Relaxed structures from a DFT study of La on Ta's site in LiTaO3 (R3c)

They can include metastable forms and reference structures, such as a clean host or a free molecule. Learned potentials proposed many of the starting structures, and made any amorphous part.

A periodic cell (LaLi16O48Ta15, charge -1, net moment 1 μB), relaxed in HSE06:
80
Lattice="5.1374 -8.8982 0 -5.1374 -8.8982 0 -5.1374 -2.9661 -9.201" pbc="T T T"
Li -5.156 -11.848 -9.177
Li -7.692 -7.42 -9.158
Li 0.013 -11.825 -9.051
Ta -5.141 -14.832 -8.47
Ta -7.68 -10.371 -8.488
Ta -2.606 -10.401 -8.504
Ta -5.145 -5.905 -8.469
O -4.205 -19.345 -7.684
O -1.686 -11.757 -7.659
O -1.964 -8.821 -7.588
O -4.39 -4.465 -7.606
O -4.132 -16.153 -7.528
O -1.647 -15.062 -7.508
O -6.767 -15.049 -7.512
O -4.481 -13.306 -7.54
O -6.673 -11.696 -7.519
O -4.226 -10.588 -7.529
O -7.058 -8.849 -7.515
O -4.159 -7.265 -7.51
Li -5.158 -17.763 -6.997
Li -2.553 -13.368 -6.873
Li -5.169 -8.931 -6.897
Li -2.545 -4.431 -6.854
Ta -2.607 -16.323 -6.159
Ta -5.117 -11.908 -6.168
Ta -2.633 -7.436 -6.235
La -0.014 -11.786 -5.966
O -0.964 -9.795 -5.269
O -3.587 -17.681 -5.22
O -3.319 -14.874 -5.18
O -1.15 -13.54 -5.174
O -5.997 -13.257 -5.193
O -3.449 -12.074 -5.247
O -5.724 -10.362 -5.201
O -3.616 -8.706 -5.225
O -6.104 -7.661 -5.196
O -0.954 -7.647 -5.196
O -3.163 -5.902 -5.237
O -3.088 -3.165 -5.174
Li -7.619 -10.354 -4.563
Li -5.107 -6.01 -4.55
Li -2.715 -10.349 -4.523
Li 0.01 -5.923 -4.48
Ta -2.535 -13.392 -3.887
Ta -5.158 -8.902 -3.885
Ta -2.529 -4.428 -3.879
Ta 0.039 -8.852 -3.778
O 0.934 -13.554 -2.975
O -1.886 -11.795 -3.003
O 0.981 -10.297 -2.987
O -1.506 -5.816 -2.951
O -1.653 -18.045 -2.936
O -4.227 -13.558 -2.917
O -4.096 -10.192 -2.937
O -4.517 -7.365 -2.945
O 0.703 -7.339 -2.915
O -1.605 -14.665 -2.808
O -1.576 -9.061 -2.794
O -1.874 -2.968 -2.809
Li -5.083 -11.883 -2.257
Li -0.002 -11.906 -2.204
Li -2.539 -7.38 -2.238
Li 2.576 -7.403 -2.201
Ta 0.015 -14.847 -1.58
Ta -2.565 -10.386 -1.577
Ta 2.587 -10.41 -1.572
Ta -0.008 -5.88 -1.584
O -3.578 -11.728 -0.669
O 1.898 -8.84 -0.707
O -3.445 -6.131 -0.692
O -0.987 -16.138 -0.628
O -0.592 -13.297 -0.626
O 1.562 -11.688 -0.614
O -0.931 -10.627 -0.61
O -3.184 -8.88 -0.619
O -0.987 -7.237 -0.64
O 1.634 -6.139 -0.649
O -0.649 -4.391 -0.617
O -0.942 -1.673 -0.593
Li -2.554 -13.392 -0.03

A periodic cell (LaLi16O48Ta15, charge +4), relaxed in DD-RSH-CAM:
80
Lattice="5.1374 -8.8982 0 -5.1374 -8.8982 0 -5.1374 -2.9661 -9.201" pbc="T T T"
Li -5.151 -11.897 -9.102
Li -0.117 -11.689 -9.126
Ta -5.03 -6.049 -8.819
Ta -5.153 -14.804 -8.458
Ta -2.664 -10.377 -8.537
Ta -7.714 -10.369 -8.403
O -1.652 -11.684 -7.689
O -4.245 -19.374 -7.594
O -4.548 -13.241 -7.563
O -1.994 -8.816 -7.618
O -4.026 -16.037 -7.458
O -6.721 -15.104 -7.452
O -4.235 -10.581 -7.508
O -7.131 -8.793 -7.456
O -4.221 -7.274 -7.534
Li -5.198 -17.673 -7.406
O -6.7 -11.648 -7.411
O -4.693 -4.688 -7.251
O -1.434 -14.76 -7.221
Li -2.717 -13.213 -7.133
Li -5.231 -8.95 -6.857
Li -2.468 -4.435 -6.67
O -0.513 -14.124 -6.374
Ta -2.763 -7.454 -6.325
Ta -5.105 -11.876 -6.172
Ta -2.648 -16.389 -6.04
La -0.17 -11.587 -5.915
O -3.324 -12.147 -5.306
O -0.987 -8.031 -5.266
O -0.953 -9.456 -5.225
O -3.644 -8.703 -5.229
O -6.107 -7.681 -5.164
O -3.038 -5.959 -5.205
O -3.269 -3.243 -5.172
O -3.577 -17.65 -5.052
O -3.138 -14.777 -5.104
O -6 -13.179 -5.145
O -5.678 -10.391 -5.128
Li -7.566 -10.483 -4.51
Li -2.808 -10.33 -4.521
Li -4.945 -6.165 -4.481
Li -0.027 -5.856 -4.503
Ta -5.167 -8.897 -3.858
Ta -2.549 -4.419 -3.876
Ta -2.757 -13.336 -3.753
Ta 0.124 -8.839 -3.607
O -1.849 -11.756 -3.125
O -1.528 -14.523 -2.958
O 0.944 -13.587 -2.97
O -1.624 -18.069 -2.883
O 0.979 -10.299 -2.881
O -4.045 -10.174 -2.912
O -4.518 -7.358 -2.936
O 0.713 -7.243 -2.89
O -1.473 -5.789 -2.921
O -4.277 -13.414 -2.783
O -1.933 -2.932 -2.834
Li -5.192 -11.723 -2.676
O -1.549 -8.991 -2.713
Li -2.615 -7.301 -2.311
Li -2.471 -16.264 -2.237
Li -0.036 -11.949 -2.195
Ta 0.025 -14.836 -1.605
Ta -2.514 -10.27 -1.595
Ta 2.589 -10.409 -1.523
Ta -0.095 -5.98 -1.521
O -1.081 -16.06 -0.7
O 1.891 -8.835 -0.698
O -3.489 -6.215 -0.65
O -0.51 -13.303 -0.583
O -3.499 -11.753 -0.618
O -0.934 -10.67 -0.619
O 1.577 -6.088 -0.644
O -0.882 -1.694 -0.559
O 1.621 -11.667 -0.523
O -3.183 -8.943 -0.488
O -1.014 -7.253 -0.546
O -0.797 -4.438 -0.514
Li -2.404 -13.486 -0.088
Li 2.382 -13.439 -0.028

A periodic cell (LaLi16O48Ta15, charge +3, net moment 1 μB), relaxed in DD-RSH-CAM:
80
Lattice="5.1374 -8.8982 0 -5.1374 -8.8982 0 -5.1374 -2.9661 -9.201" pbc="T T T"
Li -0.092 -11.68 -9.165
Li -2.734 -16.352 -9.122
Li -5.157 -11.925 -9.116
Ta -5.311 -6.114 -8.656
Ta -5.179 -14.821 -8.454
Ta -2.642 -10.388 -8.535
Ta -7.688 -10.395 -8.431
O -1.64 -11.688 -7.663
O -4.238 -19.375 -7.647
O -1.7 -15.1 -7.557
O -4.531 -13.272 -7.555
O -2.002 -8.816 -7.612
Li -5.202 -17.683 -7.476
O -4.149 -16.105 -7.47
O -6.777 -15.074 -7.473
O -4.229 -10.594 -7.522
O -7.122 -8.858 -7.456
O -4.238 -7.261 -7.521
O -6.678 -11.67 -7.441
Li -2.648 -13.36 -7.221
O -4.666 -4.629 -7.152
Li -5.237 -8.986 -6.821
Li -7.518 -13.316 -6.668
Ta -2.76 -7.443 -6.325
Ta -5.062 -11.878 -6.171
Ta -2.615 -16.341 -6.131
O -0.073 -13.893 -6.041
La -0.092 -11.473 -5.903
O -3.324 -12.102 -5.279
O -3.097 -14.724 -5.179
O -5.981 -13.185 -5.164
O -5.685 -10.38 -5.169
O -0.989 -9.409 -5.24
O -3.66 -8.699 -5.235
O -1.033 -7.986 -5.233
O -6.121 -7.683 -5.176
O -3 -5.959 -5.19
O -3.212 -3.21 -5.154
O -3.608 -17.603 -5.106
Li -7.562 -10.422 -4.539
Li -2.781 -10.29 -4.458
Li 0.003 -5.838 -4.511
Li -4.94 -6.173 -4.435
Ta -5.179 -8.903 -3.871
Ta -2.515 -4.404 -3.862
Ta -2.735 -13.337 -3.77
Ta 0.111 -8.83 -3.617
O -1.868 -11.765 -3.074
O -1.51 -14.53 -2.981
O 0.973 -13.587 -2.961
O -1.448 -5.81 -2.953
O -1.641 -18.079 -2.9
O 0.989 -10.31 -2.935
O -4.058 -10.168 -2.922
O -4.534 -7.364 -2.94
O 0.757 -7.246 -2.903
O -4.253 -13.445 -2.809
O -1.887 -2.946 -2.796
O -1.525 -9.035 -2.709
Li -5.134 -11.749 -2.416
Li -2.446 -16.271 -2.252
Li -2.603 -7.368 -2.336
Li -0.043 -11.916 -2.176
Ta 0.04 -14.821 -1.597
Ta -2.594 -10.353 -1.526
Ta 2.571 -10.412 -1.535
Ta -0.066 -6.007 -1.548
O -1.064 -16.07 -0.696
O 1.892 -8.837 -0.696
O -3.483 -6.177 -0.651
O -0.569 -13.302 -0.601
O -3.645 -11.67 -0.581
O 1.552 -11.663 -0.569
O -0.967 -10.668 -0.599
O -0.998 -7.275 -0.571
O 1.589 -6.095 -0.642
O -0.784 -4.463 -0.611
O -3.2 -8.903 -0.531
O -0.945 -1.669 -0.515
Li -2.524 -13.403 -0.095

A periodic cell (LaLi16O48Ta15, charge +2), relaxed in DD-RSH-CAM:
80
Lattice="5.1374 -8.8982 0 -5.1374 -8.8982 0 -5.1374 -2.9661 -9.201" pbc="T T T"
Li -2.688 -16.343 -9.171
Li -5.215 -11.901 -9.141
Ta -2.639 -10.391 -8.575
Ta -5.179 -6.172 -8.596
Ta -5.188 -14.833 -8.482
Ta -7.742 -10.378 -8.392
O -1.651 -11.746 -7.777
Li -2.643 -13.395 -7.625
O -4.555 -13.271 -7.553
O -4.109 -7.371 -7.598
O -4.222 -19.475 -7.537
O -4.107 -16.061 -7.5
O -6.782 -15.084 -7.522
O -4.178 -10.578 -7.481
O -1.857 -8.898 -7.544
O -7.134 -8.823 -7.469
O -1.573 -14.996 -7.449
O -6.653 -11.635 -7.446
O -4.241 -4.804 -7.198
Li -5.031 -17.823 -6.868
Li -5.178 -8.933 -6.858
Li -7.459 -13.281 -6.788
Ta -2.488 -7.61 -6.305
Ta -2.592 -16.251 -6.155
Ta -5.063 -11.872 -6.169
O -4.478 -5.404 -5.955
La -0.223 -11.886 -5.94
O -3.274 -5.8 -5.397
O -3.651 -17.509 -5.2
O -6.046 -13.173 -5.177
O -3.356 -12.09 -5.224
O -5.688 -10.36 -5.182
O -3.601 -8.666 -5.208
O -6.127 -7.688 -5.172
O -1.042 -7.453 -5.153
O -3.087 -14.697 -5.144
O -0.864 -9.97 -5.128
O -3.241 -3.124 -5.11
Li -2.558 -19.169 -4.656
Li -0.107 -5.944 -4.59
Li -2.645 -10.293 -4.452
Li -0.172 -15.088 -4.296
Ta -5.155 -8.915 -3.879
Ta -0.054 -8.87 -3.84
Ta -2.515 -4.267 -3.818
Ta -2.826 -13.307 -3.725
O -1.543 -14.521 -3.003
O 0.94 -13.536 -2.978
O -1.93 -11.8 -2.98
O -1.625 -18.034 -2.893
O -4.099 -10.168 -2.904
O 0.991 -10.168 -2.925
O -4.564 -7.334 -2.945
O 0.629 -7.254 -2.945
O -1.581 -5.752 -2.917
O -4.34 -13.425 -2.772
O -1.638 -9.033 -2.76
O -1.866 -2.901 -2.764
Li -2.548 -16.257 -2.339
Li -2.638 -7.351 -2.316
Li -0.043 -11.829 -2.207
Li -5.139 -11.709 -2.212
Ta 0.021 -14.791 -1.588
Ta 2.559 -10.343 -1.554
Ta -0.105 -6.059 -1.6
Ta -2.591 -10.307 -1.54
O -1.081 -16.053 -0.721
O 1.858 -8.814 -0.666
O -0.605 -13.265 -0.637
O -3.655 -11.662 -0.615
O 1.55 -11.625 -0.578
O -0.977 -10.62 -0.597
O -1.054 -7.28 -0.585
O -3.532 -6.167 -0.617
O 1.565 -6.12 -0.645
O -0.748 -4.482 -0.561
O -3.241 -8.89 -0.512
O -0.979 -1.7 -0.514
Li -2.593 -13.34 -0.082
Li 5.035 -8.748 -0.004

A periodic cell (LaLi16O48Ta15, charge +1, net moment 1 μB), relaxed in DD-RSH-CAM:
80
Lattice="5.1374 -8.8982 0 -5.1374 -8.8982 0 -5.1374 -2.9661 -9.201" pbc="T T T"
Li -5.223 -11.885 -9.166
Li -0.032 -11.873 -9.07
Ta -2.64 -10.409 -8.566
Ta -5.204 -14.832 -8.473
Ta -5.072 -5.959 -8.492
Ta -7.756 -10.372 -8.408
Li -2.627 -13.444 -7.897
O -1.692 -11.774 -7.763
O -4.364 -4.456 -7.689
O -4.548 -13.259 -7.555
O -4.056 -7.279 -7.556
O -4.205 -19.455 -7.512
O -4.123 -16.047 -7.476
O -6.79 -15.034 -7.466
O -1.56 -14.998 -7.452
O -6.66 -11.628 -7.451
O -4.182 -10.557 -7.477
O -1.842 -8.911 -7.533
O -7.125 -8.811 -7.492
Li -7.684 -13.207 -6.947
Li -5.187 -8.897 -6.894
Li 0.108 -8.993 -6.797
Ta -2.474 -7.63 -6.324
Ta -2.587 -16.25 -6.196
Ta -5.078 -11.903 -6.176
La -0.22 -12.049 -5.989
O -4.494 -5.629 -5.457
O -3.642 -17.506 -5.215
O -3.374 -12.076 -5.212
O -5.699 -10.375 -5.178
O -0.776 -10.047 -5.15
O -3.586 -8.666 -5.203
O -6.152 -7.769 -5.197
O -1.019 -7.483 -5.161
O -3.256 -5.846 -5.245
O -2.974 -14.687 -5.129
O -6.025 -13.177 -5.145
O -3.236 -3.183 -5.14
Li -7.707 -10.297 -4.815
Li -2.575 -10.301 -4.478
Li -0.16 -5.973 -4.482
Li -0.517 -15.223 -4.2
Ta -5.157 -8.949 -3.888
Ta -0.035 -8.87 -3.865
Ta -2.505 -4.254 -3.779
Ta -2.829 -13.286 -3.732
O -1.897 -11.788 -3.004
O -4.607 -7.314 -2.962
O -1.626 -17.997 -2.886
O -1.577 -14.493 -2.912
O 0.989 -13.486 -2.871
O -4.102 -10.18 -2.907
O 0.995 -10.177 -2.921
O 0.602 -7.252 -2.943
O -1.585 -5.756 -2.909
O -4.355 -13.432 -2.817
O -1.641 -9.053 -2.816
O -1.841 -2.867 -2.778
Li -2.622 -7.377 -2.335
Li 2.514 -7.324 -2.296
Li -0.044 -11.831 -2.217
Li -0.012 -2.877 -2.104
Ta 0.029 -14.805 -1.562
Ta -2.58 -10.313 -1.565
Ta 2.551 -10.321 -1.593
Ta -0.117 -5.983 -1.54
O -1.048 -16.06 -0.671
O -3.606 -11.71 -0.718
O 1.848 -8.801 -0.667
O 1.593 -6.125 -0.654
O -0.608 -13.259 -0.604
O -0.971 -10.613 -0.597
O -3.198 -8.853 -0.572
O -1.037 -7.263 -0.568
O -3.509 -6.149 -0.609
O -0.668 -4.422 -0.585
O -1.011 -1.697 -0.554
O 1.567 -11.583 -0.527
Li -2.627 -13.342 -0.157
Li 2.574 -13.327 -0.009

A periodic cell (LaLi16O48Ta15, net moment 2 μB), relaxed in DD-RSH-CAM:
80
Lattice="5.1374 -8.8982 0 -5.1374 -8.8982 0 -5.1374 -2.9661 -9.201" pbc="T T T"
Li -2.564 -16.296 -9.199
Li -5.138 -11.871 -9.165
Li -0.029 -11.835 -9.098
Ta -5.144 -14.835 -8.467
Ta -7.7 -10.392 -8.473
Ta -2.618 -10.393 -8.511
Ta -5.126 -5.919 -8.488
O -1.692 -11.756 -7.685
O -4.215 -19.351 -7.646
O -1.98 -8.835 -7.576
O -4.401 -4.472 -7.618
O -4.114 -16.11 -7.495
O -6.756 -15.072 -7.507
O -1.622 -15.079 -7.534
O -4.516 -13.295 -7.536
O -6.689 -11.674 -7.488
O -4.224 -10.606 -7.524
O -7.067 -8.855 -7.502
O -4.141 -7.258 -7.514
Li -5.164 -17.734 -6.972
Li -2.6 -13.381 -6.969
Li -5.142 -8.943 -6.896
Li -2.541 -4.449 -6.857
Ta -2.547 -16.354 -6.197
Ta -5.109 -11.903 -6.161
Ta -2.63 -7.436 -6.229
La -0.024 -11.819 -6.033
O -0.915 -9.829 -5.253
O -3.577 -17.602 -5.198
O -3.142 -14.783 -5.198
O -1.193 -13.663 -5.235
O -6.006 -13.234 -5.178
O -3.442 -12.086 -5.229
O -5.709 -10.367 -5.191
O -3.61 -8.699 -5.215
O -6.079 -7.684 -5.203
O -0.952 -7.676 -5.208
O -3.145 -5.905 -5.235
O -3.138 -3.177 -5.16
Li -7.623 -10.365 -4.555
Li -2.698 -10.324 -4.535
Li -5.058 -6.084 -4.514
Li 0.005 -5.922 -4.506
Ta -5.151 -8.917 -3.878
Ta -2.535 -4.425 -3.879
Ta -2.642 -13.359 -3.782
Ta 0.039 -8.821 -3.77
O 0.919 -13.578 -2.995
O -1.862 -11.792 -3.029
O 0.992 -10.251 -2.985
O -1.638 -18.066 -2.935
O -4.259 -13.521 -2.892
O -4.072 -10.182 -2.932
O -4.55 -7.363 -2.939
O 0.685 -7.284 -2.937
O -1.512 -5.8 -2.929
O -1.623 -14.607 -2.796
O -1.566 -9.059 -2.789
O -1.913 -2.97 -2.807
Li -2.571 -7.376 -2.275
Li 0.022 -11.893 -2.204
Li 2.574 -7.395 -2.216
Li 0.003 -2.946 -2.235
Ta 0.015 -14.842 -1.571
Ta -2.559 -10.366 -1.565
Ta 2.579 -10.397 -1.568
Ta -0.053 -5.918 -1.55
O -3.574 -11.719 -0.686
O 1.902 -8.83 -0.715
O -3.464 -6.148 -0.674
O -1.012 -16.112 -0.638
O -0.571 -13.293 -0.616
O 1.546 -11.664 -0.611
O -0.943 -10.637 -0.605
O -3.174 -8.88 -0.598
O -1.005 -7.243 -0.607
O 1.608 -6.147 -0.646
O -0.643 -4.401 -0.616
O -0.947 -1.7 -0.609
Li -2.55 -13.397 -0.026

A periodic cell (LaLi16O48Ta15, charge -2), relaxed in DD-RSH-CAM:
80
Lattice="5.1374 -8.8982 0 -5.1374 -8.8982 0 -5.1374 -2.9661 -9.201" pbc="T T T"
Li -5.15 -11.841 -9.196
Li -7.671 -7.414 -9.194
Li -2.576 -7.447 -9.196
Li 0.004 -11.865 -9.08
Ta -5.137 -14.834 -8.481
Ta -7.688 -10.362 -8.489
Ta -2.596 -10.381 -8.487
Ta -5.124 -5.959 -8.488
O -4.198 -19.341 -7.686
O -1.703 -11.763 -7.678
O -4.369 -4.493 -7.686
O -4.132 -16.135 -7.529
O -1.635 -15.077 -7.517
O -6.766 -15.047 -7.532
O -4.507 -13.305 -7.536
O -6.676 -11.675 -7.512
O -4.216 -10.592 -7.52
O -7.066 -8.847 -7.522
O -1.961 -8.838 -7.521
O -4.128 -7.255 -7.516
Li -2.562 -13.377 -6.887
Li -7.678 -13.331 -6.884
Li -5.138 -8.9 -6.915
Li -0.027 -8.894 -6.884
Ta -2.604 -16.306 -6.166
Ta -5.121 -11.906 -6.168
Ta -2.542 -7.388 -6.165
La 0.006 -11.872 -6.014
O -3.598 -17.647 -5.241
O -3.312 -14.874 -5.186
O -6.007 -13.228 -5.183
O -3.465 -12.092 -5.24
O -5.7 -10.352 -5.203
O -0.874 -10.004 -5.155
O -3.585 -8.663 -5.196
O -6.112 -7.676 -5.2
O -0.951 -7.49 -5.18
O -3.202 -5.85 -5.247
O -1.168 -13.563 -5.148
O -3.078 -3.129 -5.146
Li -7.631 -10.32 -4.554
Li -2.645 -10.35 -4.551
Li -5.112 -6.023 -4.555
Li 0.003 -5.932 -4.484
Ta -2.544 -13.391 -3.875
Ta -5.137 -8.901 -3.896
Ta -0.043 -8.898 -3.875
Ta -2.543 -4.41 -3.873
O 0.925 -13.544 -2.966
O -1.917 -11.821 -2.965
O 0.997 -10.225 -2.959
O -1.628 -18.052 -2.939
O -4.232 -13.58 -2.928
O -4.1 -10.182 -2.936
O -4.541 -7.354 -2.943
O 0.634 -7.342 -2.927
O -1.537 -5.775 -2.924
O -1.618 -14.662 -2.789
O -1.614 -9.069 -2.798
O -1.899 -2.966 -2.792
Li 0.002 -11.868 -2.228
Li -2.548 -7.37 -2.237
Li 2.521 -7.422 -2.233
Li 0.034 -3.006 -2.236
Ta 0 -14.842 -1.581
Ta -2.57 -10.379 -1.579
Ta 2.577 -10.383 -1.578
Ta 0.002 -5.935 -1.621
O -3.584 -11.73 -0.698
O 1.918 -8.824 -0.699
O -3.461 -6.14 -0.697
O -0.986 -16.113 -0.605
O -0.587 -13.297 -0.618
O 1.546 -11.662 -0.611
O -0.945 -10.63 -0.611
O -3.182 -8.883 -0.61
O -1.003 -7.233 -0.639
O 1.627 -6.155 -0.636
O -0.617 -4.413 -0.638
O -0.962 -1.698 -0.603

A periodic cell (LaLi16O48Ta15, charge -1, net moment 1 μB), relaxed in DD-RSH-CAM:
80
Lattice="5.1374 -8.8982 0 -5.1374 -8.8982 0 -5.1374 -2.9661 -9.201" pbc="T T T"
Li -5.157 -11.848 -9.184
Li -7.694 -7.417 -9.164
Li 0.011 -11.822 -9.071
Ta -5.141 -14.83 -8.47
Ta -7.677 -10.368 -8.49
Ta -2.61 -10.402 -8.505
Ta -5.139 -5.913 -8.465
O -4.201 -19.35 -7.695
O -1.683 -11.75 -7.669
O -1.98 -8.831 -7.577
O -4.393 -4.466 -7.618
O -4.122 -16.139 -7.525
O -6.753 -15.07 -7.505
O -1.633 -15.074 -7.501
O -4.503 -13.305 -7.536
O -6.671 -11.679 -7.513
O -4.221 -10.6 -7.528
O -7.071 -8.848 -7.514
O -4.144 -7.252 -7.506
Li -5.158 -17.761 -7.008
Li -2.556 -13.369 -6.884
Li -7.678 -13.332 -6.862
Li -5.168 -8.929 -6.905
Ta -2.606 -16.321 -6.156
Ta -5.12 -11.907 -6.168
Ta -2.62 -7.435 -6.222
La -0.005 -11.808 -6.003
O -0.957 -9.834 -5.257
O -3.596 -17.669 -5.219
O -3.304 -14.876 -5.175
O -1.153 -13.521 -5.162
O -6.006 -13.237 -5.187
O -3.458 -12.089 -5.245
O -5.71 -10.362 -5.198
O -3.621 -8.693 -5.22
O -6.114 -7.674 -5.192
O -0.957 -7.671 -5.194
O -3.149 -5.901 -5.234
O -3.102 -3.173 -5.162
Li -7.618 -10.358 -4.572
Li -5.113 -6.007 -4.559
Li -2.728 -10.352 -4.528
Li 0.01 -5.914 -4.494
Ta -2.535 -13.391 -3.882
Ta -5.159 -8.899 -3.884
Ta -2.531 -4.43 -3.875
Ta 0.038 -8.836 -3.776
O 0.943 -13.568 -2.967
O -1.907 -11.795 -2.996
O 0.986 -10.272 -2.988
O -1.643 -18.065 -2.934
O -4.223 -13.566 -2.913
O -4.085 -10.175 -2.937
O -4.538 -7.361 -2.945
O 0.693 -7.336 -2.912
O -1.496 -5.803 -2.948
O -1.598 -14.646 -2.802
O -1.563 -9.074 -2.791
O -1.894 -2.972 -2.801
Li -5.087 -11.883 -2.268
Li -0.002 -11.901 -2.21
Li -2.535 -7.379 -2.246
Li 2.577 -7.397 -2.208
Ta 0.016 -14.848 -1.576
Ta -2.567 -10.385 -1.57
Ta 2.586 -10.405 -1.568
Ta -0.005 -5.88 -1.587
O -3.588 -11.719 -0.675
O 1.912 -8.834 -0.712
O -3.448 -6.144 -0.695
O -0.998 -16.118 -0.627
O -0.573 -13.296 -0.623
O 1.551 -11.67 -0.61
O -0.941 -10.644 -0.607
O -3.163 -8.878 -0.618
O -0.993 -7.223 -0.637
O 1.629 -6.148 -0.644
O -0.634 -4.392 -0.612
O -0.955 -1.695 -0.589
Li -2.55 -13.395 -0.035
